Magnetic moments of Co2TaGe2 (Pbcm)

The starting structure is that of Fe2HfSi2 (Pbcm), with Fe replaced by Co, Si replaced by Ge, and Hf replaced by Ta.

VASP relaxed the atoms and the lattice in PBE, with PBE PAW potentials (Co, Ge_d, Ta_pv), a 520 eV cutoff, Gaussian smearing of 0.1 eV and 4×4×5 k-points along the computed cell's own vectors. The spins are collinear and spin–orbit coupling is left out, so no moment has an orbital part. An atom's moment is the part within a sphere round it, so the atoms' moments needn't add up to the cell's.

Computing times, on virtual CPUs of a shared Intel Xeon server
Method | k-points | Work | Runs | Total CPU time
PBE (VASP) | 4×4×5 | 1 cell of 20 atoms, relaxed | 6 | 7 h
A total includes any relaxation, mostly from another method's geometry, and further runs for band edges, spin states, other properties or references, whose cells and meshes can differ.

The PBE formation energy is against the pure elements, each relaxed by the same method, and has no fitted corrections. In a test on known compounds, such values lay typically 0.05 eV per atom from measured enthalpies, and over 0.18 in one case of ten. It doesn't show whether the crystal is stable against other compounds.

Net spin moment of the 20-atom cell: PBE gives 0.00 μB
Formation energy: PBE gives −0.219 eV/atom
Volume: PBE gives 13.47 Å³ per atom

In PBE the state given has no atom with a moment of 0.1 μB or more, and no gap or one of under 0.1 eV. Its spins started with sizes of 2.5 μB on Co. The crystal was first relaxed from a start with parallel spins, and two other patterns of signs were then tried at that geometry. Both ended with much the same moments as the first. An order that wasn't tried may lie lower. The relaxation kept the symmetry of the atoms and their starting spins. Any distortions of under 0.02 Å were then averaged out.

The crystal is orthorhombic (Pbcm). Its 20-atom cell in extended XYZ format, in Å:
20
Lattice="7.4894 0 0 0 6.9544 0 0 0 5.1728" pbc="T T T"
Co 6.954 3.799 3.88
Co 0.536 3.155 1.293
Co 0.536 0.322 3.88
Co 6.954 6.632 1.293
Co 3.232 5.216 0
Co 4.257 1.739 2.586
Co 4.257 1.739 0
Co 3.232 5.216 2.586
Ge 4.583 3.751 3.88
Ge 2.907 3.203 1.293
Ge 2.907 0.274 3.88
Ge 4.583 6.68 1.293
Ge 0.826 5.216 0
Ge 6.664 1.739 2.586
Ge 6.664 1.739 0
Ge 0.826 5.216 2.586
Ta 5.617 6.318 3.88
Ta 1.872 0.636 1.293
Ta 1.872 2.841 3.88
Ta 5.617 4.114 1.293

Spin moments in μB, in the same order of atoms:
PBE: 0.00 0.00 0.00 0.00 0.00 0.00 0.00 0.00 0.00 0.00 0.00 0.00 0.00 0.00 0.00 0.00 0.00 0.00 0.00 0.00